Crystal record: CrAs3Se6S2 (C2/m)

This crystal was modelled from CrSb3S8 (R-3m) by replacing 75% of the S by Se in an ordered pattern, then replacing Sb by As.

The geometry is from r2SCAN+rVV10 (VASP, 450 eV cutoff) under symmetry constraints. Values from rev-vdW-DF2 (VASP) follow a separate relaxation.

Computing times, on virtual CPUs of a shared Intel Xeon server
Method | k-points | One run
r2SCAN+rVV10 (VASP) | 5×5×5 | not given
rev-vdW-DF2 (VASP) | 5×5×5 | not given
mBEEF (VASP) | 5×5×5 | not given
HSE06 (VASP) | 3×3×3 | not given
PBEsol+DMFT (w2dynamics) | 6×6×6 | 17 min on 8 CPUs
One run is the wall time to compute the 12-atom cell from scratch, at fixed geometry with those k-points, plus any analysis of its bands, orbitals and charges, which differs between methods. DMFT's k-points and times are for primitive cells, which can have fewer atoms, and one run covers its bands and all the iterations of its loop.

r2SCAN+rVV10 tends to overstate a metal's moments. The formation energy's elemental references include the S8 molecule. The density of states is a broadened average over interpolated bands, and can be 20% or more from the value at the Fermi level itself. The spins were started parallel, and another order may lie lower.

data_CrAs3Se6S2
_symmetry_space_group_name_H-M 'C2/m'
_symmetry_Int_Tables_number 12
_cell_length_a 12.273
_cell_length_b 7.159
_cell_length_c 7.313
_cell_angle_alpha 90
_cell_angle_beta 124.71
_cell_angle_gamma 90
loop_
_atom_site_label
_atom_site_fract_x
_atom_site_fract_y
_atom_site_fract_z
Se1 0.2444 0 0.7338
Se2 0.0038 0.2435 0.2478
S1 0.2342 0 0.2151
Cr1 0 0 0
As1 0 0.5 0
As2 0.25 0.25 0

Property | Method and value
Formation energy (eV/atom) | r2SCAN+rVV10 gives −0.219, rev-vdW-DF2 gives −0.178
Spin moment per atom (μB) | r2SCAN+rVV10 gives 0.16, rev-vdW-DF2 gives 0.12
Volume per atom (Å³) | r2SCAN+rVV10 gives 22.01, rev-vdW-DF2 gives 21.99
Density of states within 0.4 eV of E_F (states/eV per atom) | r2SCAN+rVV10 gives 0.33, rev-vdW-DF2 gives 0.45

It has no band gap in r2SCAN+rVV10. Dynamical mean-field theory (PBEsol+DMFT in w2dynamics; U = 4.5 eV and J = 0.7 eV on Cr d; a static U of 2 eV on As p and 3 eV on S p and 3 eV on Se p) describes the paramagnet at 600 K. Such results depend on U and J, and some true Mott insulators stay metals. The paramagnet is a bad metal, in which d electrons of Cr scatter too strongly to form quasiparticles, so it has no mass enhancement. It has unscreened d moments of up to 2.5 μB.